Relaxed structures: CuAs3O8

In CuAs3O8, every Cu atom was replaced by Li or Au. Each began in the structure of CuAs3O8, and the atoms and the lattice relaxed within its symmetry.

CuAs3O8 (C2/m), relaxed in r2SCAN+rVV10 (our DFT code):
{"group": "C2/m", "cell": {"a": 7.97, "b": 5.286, "c": 7.104, "beta": 96.51}, "sites": [["As", "2c", 0, 0, 0.5], ["As", "4i", 0.1661, 0.5, 0.7149], ["Cu", "2a", 0, 0, 0], ["O", "4i", 0.2255, 0, 0.4805], ["O", "4i", 0.2323, 0, 0.0718], ["O", "8j", 0.0317, 0.2418, 0.6901]]}

CuAs3O8 (C2/m), relaxed in HSE12s (our DFT code) (doubtful: it relaxed to a cell whose proportions differ from the given one's by over 8%):
{"group": "C2/m", "cell": {"a": 8.078, "b": 5.17, "c": 8.263, "beta": 100.84}, "sites": [["As", "2c", 0, 0, 0.5], ["As", "4i", 0.1829, 0.5, 0.6881], ["Cu", "2a", 0, 0, 0], ["O", "4i", 0.2136, 0, 0.4713], ["O", "4i", 0.2165, 0, 0.1241], ["O", "8j", 0.0507, 0.2421, 0.6591]]}

LiAs3O8 (C2/m), unstable to distortion according to a learned potential, relaxed in r2SCAN (our DFT code) (doubtful: two programs disagree under PBEsol):
{"group": "C2/m", "cell": {"a": 7.928, "b": 5.265, "c": 6.802, "beta": 94.62}, "sites": [["As", "2c", 0, 0, 0.5], ["As", "4i", 0.1622, 0.5, 0.7237], ["Li", "2a", 0, 0, 0], ["O", "4i", 0.2261, 0, 0.4826], ["O", "4i", 0.237, 0, 0.0611], ["O", "8j", 0.0261, 0.2417, 0.6968]]}

LiAs3O8 (C2/m), unstable to distortion according to a learned potential, relaxed in PBEsol (our DFT code) (doubtful: two programs disagree under PBEsol):
{"group": "C2/m", "cell": {"a": 7.978, "b": 5.272, "c": 6.986, "beta": 95.46}, "sites": [["As", "2c", 0, 0, 0.5], ["As", "4i", 0.1652, 0.5, 0.7174], ["Li", "2a", 0, 0, 0], ["O", "4i", 0.2269, 0, 0.4861], ["O", "4i", 0.2327, 0, 0.0707], ["O", "8j", 0.0272, 0.2415, 0.6936]]}

LiAs3O8 (C2/m), unstable to distortion according to a learned potential, relaxed in vdW-DF3-opt1 (Quantum ESPRESSO) (doubtful: it relaxed to a cell whose proportions differ from the given one's by over 8%):
{"group": "C2/m", "cell": {"a": 7.882, "b": 5.372, "c": 6.423, "beta": 91.99}, "sites": [["As", "2c", 0, 0, 0.5], ["As", "4i", 0.152, 0.5, 0.7405], ["Li", "2a", 0, 0, 0], ["O", "4i", 0.2337, 0, 0.4908], ["O", "4i", 0.2483, 0.5, 0.9727], ["O", "8j", 0.0123, 0.2396, 0.7146]]}

LiAs3O8 (C2/m), unstable to distortion according to a learned potential, relaxed in r2SCAN+rVV10 (our DFT code):
{"group": "C2/m", "cell": {"a": 7.786, "b": 5.288, "c": 6.405, "beta": 92.14}, "sites": [["As", "2c", 0, 0, 0.5], ["As", "4i", 0.1523, 0.5, 0.7387], ["Li", "2a", 0, 0, 0], ["O", "4i", 0.2302, 0, 0.4835], ["O", "4i", 0.2477, 0.5, 0.9663], ["O", "8j", 0.0166, 0.2403, 0.7092]]}

LiAs3O8 (C2/m), unstable to distortion according to a learned potential, relaxed in AM05 (SIESTA):
{"group": "C2/m", "cell": {"a": 7.978, "b": 5.352, "c": 6.7, "beta": 92.88}, "sites": [["As", "2c", 0, 0, 0.5], ["As", "4i", 0.1569, 0.5, 0.7261], ["Li", "2a", 0, 0, 0], ["O", "4i", 0.2332, 0, 0.4969], ["O", "4i", 0.2469, 0, 0.0515], ["O", "8j", 0.0136, 0.2411, 0.7067]]}

AuAs3O8 (C2/m), unstable to distortion according to a learned potential, relaxed in r2SCAN (our DFT code) (doubtful: two programs disagree under PBEsol):
{"group": "C2/m", "cell": {"a": 8.087, "b": 5.218, "c": 8.313, "beta": 99.01}, "sites": [["As", "2c", 0, 0, 0.5], ["As", "4i", 0.1754, 0.5, 0.6878], ["Au", "2a", 0, 0, 0], ["O", "4i", 0.2183, 0, 0.4747], ["O", "4i", 0.2377, 0, 0.1201], ["O", "8j", 0.0419, 0.2423, 0.6603]]}

AuAs3O8 (C2/m), unstable to distortion according to a learned potential, relaxed in PBEsol (our DFT code) (doubtful: two programs disagree under PBEsol):
{"group": "C2/m", "cell": {"a": 8.145, "b": 5.247, "c": 8.298, "beta": 99.88}, "sites": [["As", "2c", 0, 0, 0.5], ["As", "4i", 0.1779, 0.5, 0.6885], ["Au", "2a", 0, 0, 0], ["O", "4i", 0.219, 0, 0.4765], ["O", "4i", 0.2357, 0, 0.1154], ["O", "8j", 0.0432, 0.2418, 0.663]]}

AuAs3O8 (C2/m), unstable to distortion according to a learned potential, relaxed in vdW-DF3-opt1 (Quantum ESPRESSO):
{"group": "C2/m", "cell": {"a": 8.072, "b": 5.323, "c": 8.034, "beta": 97.71}, "sites": [["As", "2c", 0, 0, 0.5], ["As", "4i", 0.1692, 0.5, 0.6949], ["Au", "2a", 0, 0, 0], ["O", "4i", 0.227, 0, 0.4841], ["O", "4i", 0.2438, 0, 0.1016], ["O", "8j", 0.0311, 0.2415, 0.6715]]}

AuAs3O8 (C2/m), unstable to distortion according to a learned potential, relaxed in r2SCAN+rVV10 (our DFT code):
{"group": "C2/m", "cell": {"a": 7.985, "b": 5.213, "c": 8.114, "beta": 97.77}, "sites": [["As", "2c", 0, 0, 0.5], ["As", "4i", 0.1706, 0.5, 0.6913], ["Au", "2a", 0, 0, 0], ["O", "4i", 0.222, 0, 0.4777], ["O", "4i", 0.2422, 0, 0.1135], ["O", "8j", 0.0358, 0.2424, 0.6641]]}

AuAs3O8 (C2/m), unstable to distortion according to a learned potential, relaxed in HSE12s (our DFT code):
{"group": "C2/m", "cell": {"a": 8.137, "b": 5.164, "c": 8.621, "beta": 100.24}, "sites": [["As", "2c", 0, 0, 0.5], ["As", "4i", 0.1808, 0.5, 0.681], ["Au", "2a", 0, 0, 0], ["O", "4i", 0.2113, 0, 0.4687], ["O", "4i", 0.2294, 0, 0.1359], ["O", "8j", 0.0504, 0.2421, 0.6514]]}

AuAs3O8 (C2/m), unstable to distortion according to a learned potential, relaxed in HSE06 (our DFT code):
{"group": "C2/m", "cell": {"a": 8.183, "b": 5.199, "c": 8.637, "beta": 100.5}, "sites": [["As", "2c", 0, 0, 0.5], ["As", "4i", 0.1815, 0.5, 0.6817], ["Au", "2a", 0, 0, 0], ["O", "4i", 0.2125, 0, 0.4701], ["O", "4i", 0.2302, 0, 0.1331], ["O", "8j", 0.05, 0.2421, 0.6532]]}

AuAs3O8 (C2/m), unstable to distortion according to a learned potential, relaxed in AM05 (SIESTA) (doubtful: it relaxed to a cell whose proportions differ from the given one's by over 8%):
{"group": "C2/m", "cell": {"a": 8.092, "b": 5.347, "c": 7.881, "beta": 97.15}, "sites": [["As", "2c", 0, 0, 0.5], ["As", "4i", 0.1673, 0.5, 0.6957], ["Au", "2a", 0, 0, 0], ["O", "4i", 0.2298, 0, 0.489], ["O", "4i", 0.2458, 0, 0.0983], ["O", "8j", 0.0277, 0.2416, 0.6767]]}
